Trigonal Zn3CdSe8 from first principles

This crystal was modelled from CdSe2 (Pa-3) by replacing 75% of the Cd by Zn in an ordered pattern.

Method
We optimised the atoms and lattice with plane-wave PBEsol in VASP, keeping the symmetry. We then ran mBJ (VASP) on the result. For comparison we relaxed it with the machine-learned potential MACE-MPA-0.

Computing times, on virtual CPUs of a shared Intel Xeon server
Method | k-points | One run
PBEsol (VASP) | 4×4×4 | 98 s on 1 CPU
mBJ (VASP) | 4×4×4 | 2.3 min on 2 CPUs
MACE-MPA-0 | n/a | under 1 s on 1 CPU
One run is the wall time to compute the 12-atom cell from scratch, at fixed geometry with those k-points, plus any analysis of its bands, orbitals and charges, which differs between methods.

Structure
The crystal is trigonal, R-3 (No. 148, hexagonal axes), with a = 8.938 Å, c = 11.012 Å. Its sites are Se 18f (0.2697, 0.2506, 0.1372), 6c (0, 0, 0.3912); Zn 9e (0, 1/2, 0); Cd 3a (0, 0, 0). Zn has 6 Se at 2.60 to 2.66 Å; Cd has 6 Se at 2.78 Å.

Properties
Property | Method and value
Band gap (eV) | PBEsol gives 0.64, mBJ gives 1.51
Formation energy (eV/atom) | PBEsol gives −0.329, MACE-MPA-0 gives −0.342
Volume per atom (Å³) | PBEsol gives 21.16, MACE-MPA-0 gives 22.84
Bulk modulus (GPa) | PBEsol gives 66, MACE-MPA-0 gives 55
Harmonic-mean hole mass (m_e) | PBEsol gives 0.35
Shear modulus (GPa) | PBEsol gives 27, MACE-MPA-0 gives 21
Debye temperature from elasticity (K) | PBEsol gives 252, MACE-MPA-0 gives 227

In PBEsol the gap is indirect; the valence edge is mainly Se p; the conduction edge is mainly Se p and Se s.

Stability
At 0 K, PBEsol finds no imaginary vibration at the zone centre. Its PBEsol energy of mixing from CdSe2 and ZnSe2 in the Pa-3 structure is +4 meV/atom.